Relaxed structures: Hf3Zr2S9Te

In a sheet of Hf3Zr2S9Te, one S atom in 18 (site 3 of 9) was replaced by N, Sb or Bi. All runs used one cell of 30 atoms, in which the atoms and the in-plane lattice relaxed.

A sheet of Hf3Zr2S9Te, relaxed in PBEsol:
30
Lattice="15.8651 0.0276 0 -0.8209 7.1728 0 0 0 16.3884" pbc="T T F"
S 8.362 0.98 6.503
S 14.594 1.689 6.511
S 11.276 3.129 6.478
S 7.952 4.566 6.503
S 14.184 5.276 6.511
S 10.866 6.716 6.478
S 2.082 0.235 6.589
S 4.999 2.403 6.642
S 1.671 3.821 6.589
S 4.589 5.99 6.642
Hf 12.523 1.453 7.917
Hf 9.228 2.892 7.936
Hf 12.113 5.04 7.917
Hf 8.818 6.478 7.936
Hf 6.358 0.751 7.973
Zr 2.869 2.117 8.015
Zr 15.408 3.605 8.004
Hf 5.948 4.337 7.973
Zr 2.458 5.703 8.015
Zr 14.997 7.191 8.004
S 10.45 1.217 9.372
S 7.186 2.659 9.41
S 13.294 3.361 9.396
S 10.04 4.804 9.372
S 6.775 6.246 9.41
S 12.884 6.947 9.396
S 0.77 1.894 9.46
S 0.36 5.48 9.46
Te 4.237 0.527 9.979
Te 3.827 4.114 9.979

A sheet of Hf3Zr2S9Te, relaxed in r2SCAN:
30
Lattice="16.1087 0.0057 0 -0.8437 7.3415 0 0 0 16.3884" pbc="T T F"
S 8.482 0.986 6.537
S 14.812 1.712 6.509
S 11.439 3.185 6.486
S 8.06 4.657 6.537
S 14.39 5.383 6.509
S 11.017 6.856 6.486
S 2.135 0.244 6.623
S 1.714 3.915 6.623
S 5.095 2.452 6.683
S 4.674 6.123 6.683
Hf 12.707 1.471 7.899
Hf 9.36 2.945 7.933
Hf 12.285 5.142 7.899
Hf 8.938 6.616 7.933
Hf 6.447 0.753 8.015
Zr 2.928 2.173 8.038
Zr 15.643 3.671 7.977
Hf 6.025 4.424 8.015
Zr 2.507 5.844 8.038
Zr 15.221 7.341 7.977
S 10.614 1.231 9.34
S 13.49 3.421 9.349
S 10.192 4.901 9.34
S 13.068 7.092 9.349
S 0.751 1.942 9.423
S 7.308 2.71 9.409
S 0.329 5.612 9.423
S 6.886 6.381 9.409
Te 4.285 0.516 9.965
Te 3.864 4.186 9.965

A sheet of Hf3Zr2S9Te, relaxed in HSE06:
30
Lattice="16.0747 0.0035 0 -0.8429 7.3308 0 0 0 16.3884" pbc="T T F"
S 8.461 0.983 6.536
S 14.793 1.71 6.512
S 11.418 3.179 6.484
S 8.039 4.648 6.536
S 14.372 5.375 6.512
S 10.996 6.845 6.484
S 2.133 0.245 6.626
S 1.711 3.91 6.626
S 5.073 2.446 6.677
S 4.652 6.111 6.677
Hf 12.685 1.468 7.9
Hf 9.338 2.94 7.935
Hf 12.264 5.134 7.9
Hf 8.916 6.605 7.935
Hf 6.423 0.749 8.015
Zr 2.919 2.171 8.04
Zr 15.615 3.663 7.977
Hf 6.001 4.414 8.015
Zr 2.498 5.836 8.04
Zr 15.194 7.329 7.977
S 10.595 1.228 9.344
S 10.173 4.893 9.344
S 0.751 1.939 9.42
S 7.285 2.704 9.411
S 13.473 3.416 9.351
S 0.33 5.605 9.42
S 6.863 6.369 9.411
S 13.052 7.081 9.351
Te 4.264 0.512 9.958
Te 3.843 4.177 9.958

N substituting for S (site 3 of 9) in a sheet of Hf3Zr2S9Te, 1 in 18, relaxed in PBEsol:
30
Lattice="15.8121 0.0199 0 -0.8216 7.1286 0 0 0 16.3884" pbc="T T F"
S 8.3 0.959 6.408
S 11.304 3.153 6.456
S 7.997 4.535 6.466
S 10.903 6.635 6.456
S 2.04 0.239 6.644
S 14.541 1.68 6.613
S 4.952 2.389 6.623
S 1.624 3.798 6.642
S 14.155 5.246 6.614
S 4.54 5.931 6.63
Hf 6.368 0.733 7.892
Hf 6.043 4.31 7.87
Hf 12.293 1.419 8.031
Zr 2.844 2.141 8.014
Hf 9.295 2.749 7.954
Hf 12.032 5.001 7.976
Zr 2.417 5.695 8.022
Hf 8.856 6.57 7.953
Zr 15.691 0.027 8.123
Zr 15.282 3.55 8.126
N 10.391 1.199 8.698
S 7.17 2.621 9.37
S 9.964 4.763 9.38
S 6.756 6.21 9.372
S 0.802 1.898 9.544
S 13.196 3.319 9.493
S 0.388 5.462 9.531
S 12.784 6.904 9.492
Te 4.273 0.493 9.994
Te 3.876 4.055 9.984

N substituting for S (site 3 of 9) in a sheet of Hf3Zr2S9Te, 1 in 18, relaxed in r2SCAN:
30
Lattice="16.0946 0.0258 0 -0.8337 7.228 0 0 0 16.3884" pbc="T T F"
S 8.414 0.97 6.426
S 11.489 3.201 6.407
S 11.082 6.727 6.406
S 8.103 4.597 6.485
S 14.817 1.71 6.579
S 14.419 5.325 6.582
S 2.115 0.246 6.683
S 5.05 2.425 6.724
S 1.692 3.856 6.68
S 4.63 6.015 6.733
Hf 9.473 2.783 7.924
Hf 6.179 4.376 7.937
Hf 12.238 5.074 7.902
Hf 9.025 6.675 7.924
Hf 6.5 0.748 7.961
Hf 12.492 1.441 7.956
Zr 15.946 0.031 8.094
Zr 2.881 2.168 8.06
Zr 15.532 3.601 8.098
Zr 2.445 5.771 8.074
N 10.591 1.222 8.632
S 10.177 4.837 9.32
S 7.361 2.661 9.39
S 13.411 3.364 9.42
S 6.94 6.313 9.391
S 12.993 7.007 9.418
S 0.777 1.92 9.523
S 0.353 5.534 9.513
Te 4.351 0.505 10.069
Te 3.949 4.114 10.059

N substituting for S (site 3 of 9) in a sheet of Hf3Zr2S9Te, 1 in 18, relaxed in HSE06:
30
Lattice="16.0929 0.0316 0 -0.831 7.203 0 0 0 16.3884" pbc="T T F"
S 8.406 0.969 6.428
S 11.492 3.198 6.405
S 11.087 6.706 6.404
S 8.099 4.584 6.486
S 14.827 1.711 6.581
S 14.432 5.313 6.583
S 2.113 0.244 6.676
S 5.036 2.417 6.729
S 1.69 3.844 6.674
S 4.616 5.995 6.739
Hf 9.475 2.78 7.925
Hf 6.178 4.363 7.944
Hf 12.243 5.062 7.904
Hf 9.029 6.653 7.925
Hf 6.499 0.747 7.97
Hf 12.494 1.441 7.953
Zr 2.869 2.16 8.047
Zr 15.943 0.036 8.093
Zr 15.53 3.594 8.097
Zr 2.435 5.75 8.063
N 10.595 1.222 8.626
S 10.186 4.825 9.329
S 7.36 2.654 9.398
S 13.426 3.359 9.424
S 6.94 6.294 9.399
S 13.009 6.99 9.422
S 0.785 1.915 9.513
S 0.36 5.516 9.504
Te 4.34 0.507 10.072
Te 3.943 4.1 10.061

Sb substituting for S (site 3 of 9) in a sheet of Hf3Zr2S9Te, 1 in 18, relaxed in PBEsol:
30
Lattice="15.9327 0.0296 0 -0.8235 7.1418 0 0 0 16.3884" pbc="T T F"
S 8.402 0.969 6.5
S 14.675 1.694 6.475
S 11.313 3.122 6.461
S 7.988 4.539 6.493
S 14.236 5.262 6.482
S 10.902 6.679 6.459
S 2.101 0.241 6.574
S 5.011 2.386 6.632
S 1.688 3.814 6.575
S 4.601 5.959 6.636
Hf 12.582 1.452 7.838
Hf 9.255 2.889 7.906
Hf 12.169 5.024 7.92
Hf 8.848 6.436 7.905
Hf 6.388 0.735 7.959
Zr 2.875 2.143 7.984
Zr 15.445 3.587 7.984
Hf 5.99 4.314 7.964
Zr 2.442 5.706 7.987
Zr 15.04 7.167 7.985
S 0.773 1.9 9.428
S 7.208 2.635 9.399
S 13.362 3.358 9.375
S 10.113 4.785 9.39
S 0.36 5.47 9.434
S 6.792 6.217 9.402
S 12.951 6.917 9.374
Sb 10.55 1.216 9.903
Te 4.253 0.493 9.975
Te 3.844 4.062 9.975

Sb substituting for S (site 3 of 9) in a sheet of Hf3Zr2S9Te, 1 in 18, relaxed in r2SCAN:
30
Lattice="16.216 0.0295 0 -0.8384 7.2699 0 0 0 16.3884" pbc="T T F"
S 8.561 0.988 6.54
S 14.917 1.722 6.479
S 11.51 3.169 6.501
S 8.138 4.622 6.532
S 14.47 5.353 6.478
S 11.09 6.806 6.5
S 2.148 0.247 6.561
S 1.73 3.884 6.56
S 5.118 2.428 6.651
S 4.7 6.071 6.655
Hf 12.793 1.476 7.879
Hf 9.423 2.934 7.939
Hf 12.375 5.112 7.924
Hf 9.006 6.557 7.938
Hf 6.507 0.748 7.974
Zr 2.922 2.181 7.96
Zr 15.713 3.65 7.952
Hf 6.101 4.39 7.968
Zr 2.487 5.809 7.962
Zr 15.298 7.294 7.951
S 0.782 1.932 9.379
S 7.326 2.689 9.392
S 13.626 3.431 9.355
S 10.3 4.872 9.389
S 0.365 5.568 9.38
S 6.906 6.319 9.394
S 13.21 7.034 9.354
Sb 10.736 1.239 9.919
Te 4.311 0.499 9.955
Te 3.892 4.132 9.952

Sb substituting for S (site 3 of 9) in a sheet of Hf3Zr2S9Te, 1 in 18, relaxed in HSE06:
30
Lattice="16.2011 0.0346 0 -0.8353 7.2417 0 0 0 16.3884" pbc="T T F"
S 8.554 0.987 6.538
S 14.913 1.722 6.484
S 11.504 3.163 6.508
S 8.14 4.607 6.533
S 14.463 5.337 6.484
S 11.086 6.781 6.507
S 2.14 0.246 6.553
S 5.101 2.419 6.636
S 1.724 3.869 6.552
S 4.685 6.048 6.64
Hf 12.784 1.475 7.896
Zr 2.913 2.173 7.945
Hf 12.367 5.096 7.939
Zr 2.48 5.787 7.948
Hf 8.998 6.539 7.949
Hf 6.493 0.747 7.966
Hf 9.415 2.922 7.95
Zr 15.702 3.642 7.952
Hf 6.089 4.374 7.959
Zr 15.287 7.271 7.951
S 0.791 1.926 9.372
S 7.307 2.681 9.39
S 13.636 3.425 9.366
S 10.295 4.857 9.413
S 0.378 5.548 9.373
S 6.889 6.294 9.392
S 13.221 7.013 9.364
Te 4.297 0.497 9.94
Sb 10.741 1.238 9.933
Te 3.878 4.115 9.937

Bi substituting for S (site 3 of 9) in a sheet of Hf3Zr2S9Te, 1 in 18, relaxed in PBEsol:
30
Lattice="15.8975 0.0252 0 -0.8237 7.1462 0 0 0 16.3884" pbc="T T F"
S 11.284 3.121 6.42
S 10.873 6.68 6.418
S 8.365 0.965 6.483
S 14.673 1.694 6.461
S 7.934 4.536 6.467
S 14.224 5.265 6.476
S 2.107 0.241 6.601
S 1.692 3.817 6.604
S 4.993 2.387 6.655
S 4.585 5.96 6.66
Hf 12.574 1.451 7.761
Hf 9.22 2.903 7.848
Hf 8.818 6.421 7.848
Hf 12.154 5.025 7.889
Hf 6.365 0.731 7.976
Zr 2.87 2.143 8.023
Zr 15.417 3.585 7.996
Hf 5.964 4.314 7.994
Zr 2.433 5.707 8.025
Zr 15.014 7.168 8
S 10.087 4.784 9.348
S 12.887 6.923 9.35
S 7.222 2.631 9.401
S 13.3 3.344 9.351
S 6.804 6.229 9.405
S 0.757 1.9 9.456
S 0.342 5.47 9.462
Te 4.251 0.494 10.006
Bi 10.54 1.213 9.98
Te 3.846 4.066 10.009

Bi substituting for S (site 3 of 9) in a sheet of Hf3Zr2S9Te, 1 in 18, relaxed in r2SCAN:
30
Lattice="16.1731 0.0181 0 -0.8414 7.2958 0 0 0 16.3884" pbc="T T F"
S 8.523 0.983 6.533
S 14.9 1.719 6.467
S 11.474 3.172 6.464
S 8.082 4.63 6.513
S 14.444 5.363 6.475
S 11.053 6.821 6.463
S 2.152 0.248 6.591
S 1.73 3.898 6.591
S 5.105 2.435 6.673
S 4.685 6.088 6.676
Hf 12.776 1.474 7.803
Hf 9.381 2.956 7.884
Hf 12.349 5.122 7.899
Hf 8.968 6.556 7.884
Hf 6.476 0.745 7.998
Zr 2.922 2.186 7.999
Zr 15.682 3.653 7.958
Hf 6.064 4.4 8.002
Zr 2.483 5.829 7.999
Zr 15.264 7.309 7.958
S 13.558 3.419 9.327
S 10.264 4.881 9.348
S 13.14 7.055 9.327
S 0.763 1.936 9.399
S 7.332 2.691 9.396
S 0.342 5.583 9.401
S 6.909 6.346 9.398
Te 4.301 0.499 9.973
Bi 10.719 1.235 10.003
Te 3.887 4.146 9.971

Bi substituting for S (site 3 of 9) in a sheet of Hf3Zr2S9Te, 1 in 18, relaxed in HSE06:
30
Lattice="16.2008 0.0357 0 -0.8348 7.2437 0 0 0 16.3884" pbc="T T F"
S 8.553 0.988 6.537
S 14.922 1.724 6.477
S 11.5 3.165 6.497
S 8.131 4.61 6.527
S 14.465 5.339 6.479
S 11.083 6.784 6.496
S 2.142 0.245 6.556
S 5.099 2.421 6.641
S 1.726 3.87 6.555
S 4.683 6.049 6.645
Hf 12.792 1.477 7.86
Zr 2.914 2.167 7.949
Hf 9.406 2.934 7.931
Hf 12.373 5.099 7.932
Hf 8.994 6.534 7.932
Hf 6.488 0.747 7.967
Zr 15.7 3.642 7.951
Hf 6.086 4.378 7.968
Zr 2.476 5.781 7.952
Zr 15.287 7.274 7.951
S 0.789 1.925 9.374
S 7.312 2.682 9.389
S 13.632 3.427 9.357
S 10.296 4.859 9.405
S 0.377 5.548 9.375
S 6.893 6.301 9.393
S 13.217 7.014 9.355
Te 4.298 0.503 9.943
Te 3.876 4.121 9.942
Bi 10.764 1.241 10.034
